Relaxed structures: Ga7P4Sb3

Biaxial strain was applied to Ga7P4Sb3 in the (001) plane. Positive strain is tensile. Indices refer to the conventional cell of the ordered crystal (Cm). On the cubic axes of the simpler crystal in which P and Sb aren't told apart, (001) is of the type {311}. The atoms and the rest of the lattice relaxed, so that the only stress is the imposed one.

Ga7P4Sb3 (Cm), -1.5% biaxial strain in the (001) plane, relaxed in PBE (VASP):
{"group": "Cm", "cell": {"a": 13.418, "b": 4.047, "c": 12.394, "beta": 96.04}, "sites": [["Ga", "2a", 0.0593, 0.5, 0.2881], ["Ga", "2a", 0.1277, 0, 0.5679], ["Ga", "2a", 0.2202, 0.5, 0.8311], ["Ga", "2a", 0.294, 0, 0.1338], ["Ga", "2a", 0.3664, 0.5, 0.4329], ["Ga", "2a", 0.441, 0, 0.7361], ["Ga", "2a", 0.4913, 0.5, 0.0072], ["P", "2a", 0.0334, 0, 0.3908], ["P", "2a", 0.1031, 0.5, 0.671], ["P", "2a", 0.399, 0.5, 0.8297], ["P", "2a", 0.4657, 0, 0.1099], ["Sb", "2a", 0.1769, 0, 0.9504], ["Sb", "2a", 0.249, 0.5, 0.2504], ["Sb", "2a", 0.3229, 0, 0.5507]]}

Ga7P4Sb3 (Cm), -0.75% biaxial strain in the (001) plane, relaxed in PBE (VASP):
{"group": "Cm", "cell": {"a": 13.52, "b": 4.078, "c": 12.329, "beta": 95.92}, "sites": [["Ga", "2a", 0.0595, 0.5, 0.288], ["Ga", "2a", 0.1279, 0, 0.5681], ["Ga", "2a", 0.2204, 0.5, 0.8316], ["Ga", "2a", 0.2944, 0, 0.1343], ["Ga", "2a", 0.3667, 0.5, 0.4331], ["Ga", "2a", 0.4411, 0, 0.7358], ["Ga", "2a", 0.4914, 0.5, 0.007], ["P", "2a", 0.0331, 0, 0.3907], ["P", "2a", 0.1032, 0.5, 0.6711], ["P", "2a", 0.3987, 0.5, 0.8293], ["P", "2a", 0.4653, 0, 0.1097], ["Sb", "2a", 0.1769, 0, 0.9506], ["Sb", "2a", 0.2489, 0.5, 0.2505], ["Sb", "2a", 0.3226, 0, 0.5504]]}

Ga7P4Sb3 (Cm), +0.75% biaxial strain in the (001) plane, relaxed in PBE (VASP):
{"group": "Cm", "cell": {"a": 13.725, "b": 4.14, "c": 12.199, "beta": 95.63}, "sites": [["Ga", "2a", 0.0598, 0.5, 0.2879], ["Ga", "2a", 0.1281, 0, 0.5684], ["Ga", "2a", 0.2208, 0.5, 0.8325], ["Ga", "2a", 0.2951, 0, 0.1351], ["Ga", "2a", 0.3672, 0.5, 0.4335], ["Ga", "2a", 0.4411, 0, 0.7354], ["Ga", "2a", 0.4914, 0.5, 0.0066], ["P", "2a", 0.0326, 0, 0.3904], ["P", "2a", 0.1033, 0.5, 0.6714], ["P", "2a", 0.3982, 0.5, 0.8284], ["P", "2a", 0.4647, 0, 0.1092], ["Sb", "2a", 0.1769, 0, 0.9509], ["Sb", "2a", 0.2486, 0.5, 0.2504], ["Sb", "2a", 0.322, 0, 0.5497]]}

Ga7P4Sb3 (Cm), +1.5% biaxial strain in the (001) plane, relaxed in PBE (VASP):
{"group": "Cm", "cell": {"a": 13.827, "b": 4.17, "c": 12.136, "beta": 95.48}, "sites": [["Ga", "2a", 0.0599, 0.5, 0.2878], ["Ga", "2a", 0.1282, 0, 0.5686], ["Ga", "2a", 0.221, 0.5, 0.833], ["Ga", "2a", 0.2954, 0, 0.1356], ["Ga", "2a", 0.3675, 0.5, 0.4337], ["Ga", "2a", 0.4412, 0, 0.7351], ["Ga", "2a", 0.4915, 0.5, 0.0064], ["P", "2a", 0.0323, 0, 0.3903], ["P", "2a", 0.1034, 0.5, 0.6715], ["P", "2a", 0.3981, 0.5, 0.828], ["P", "2a", 0.4644, 0, 0.109], ["Sb", "2a", 0.177, 0, 0.951], ["Sb", "2a", 0.2485, 0.5, 0.2504], ["Sb", "2a", 0.3217, 0, 0.5495]]}

Ga7P4Sb3 (Cm), +1.5% biaxial strain in the (001) plane, other dimensions held, relaxed in PBE (VASP):
{"group": "Cm", "cell": {"a": 13.827, "b": 4.17, "c": 12.265, "beta": 95.86}, "sites": [["Ga", "2a", 0.0598, 0.5, 0.288], ["Ga", "2a", 0.1283, 0, 0.5688], ["Ga", "2a", 0.2209, 0.5, 0.8331], ["Ga", "2a", 0.2954, 0, 0.1354], ["Ga", "2a", 0.3675, 0.5, 0.4333], ["Ga", "2a", 0.441, 0, 0.7349], ["Ga", "2a", 0.4913, 0.5, 0.0064], ["P", "2a", 0.0325, 0, 0.3907], ["P", "2a", 0.1034, 0.5, 0.6718], ["P", "2a", 0.3981, 0.5, 0.8281], ["P", "2a", 0.4645, 0, 0.1091], ["Sb", "2a", 0.177, 0, 0.9512], ["Sb", "2a", 0.2486, 0.5, 0.2503], ["Sb", "2a", 0.3219, 0, 0.5491]]}
